Crystal record: W4Mo3N7 (P-6m2)

The starting structure is that of WN (P-6m2), with 3/7 of the W replaced by Mo in one ordered arrangement.

How was it computed?
VASP relaxed the cell in r2SCAN, with PBE PAW potentials (N, Mo_sv, W_sv), a 520 eV cutoff, Gaussian smearing of 0.1 eV. A copy was also relaxed with PBEsol (Quantum ESPRESSO) and the machine-learned potential MACE-MPA-0.

Computing times, on virtual CPUs of a shared server
Method | k-points | One run
r2SCAN (VASP) | 13×13×2 | not given
r2SCAN (GPAW) | 13×13×2 | 8.7 min on 8 CPUs
PBEsol (Quantum ESPRESSO) | 13×13×2 | not given
rSCAN (VASP) | 13×13×2 | not given
MACE-MPA-0 | n/a | under 1 s on 1 CPU
One run is the wall time to compute the 14-atom cell from scratch, at fixed geometry with those k-points, plus any analysis of its bands, orbitals and charges, which differs between methods.

The density of states is a broadened average over interpolated bands, and can be 20% or more from the value at the Fermi level itself.

Where are the atoms?
The crystal is hexagonal (P-6m2). Its primitive cell in extended XYZ format, in Å:
14
Lattice="2.8619 0 0 -1.4309 2.4785 0 0 0 20.1742" pbc="T T T"
N 1.431 0.826 12.903
N 1.431 0.826 15.92
N 1.431 0.826 18.685
N 1.431 0.826 1.49
N 1.431 0.826 4.254
N 1.431 0.826 7.271
N 1.431 0.826 10.087
Mo 0 0 14.414
Mo 0 0 0
Mo 0 0 5.76
W 0 0 17.298
W 0 0 2.877
W 0 0 8.643
W 0 0 11.531

What does the calculation predict?
Property | r2SCAN | PBEsol | MACE-MPA-0
Formation energy (eV/atom) | −0.301 | −0.416 | −0.329
Bulk modulus (GPa) | n/a | n/a | 451
Density of states within 0.4 eV of E_F (states/eV per atom) | 0.54 | 0.53 | n/a

What is known of its stability?
At 0 K, MACE-MPA-0 finds no imaginary vibration in a supercell of 56 atoms.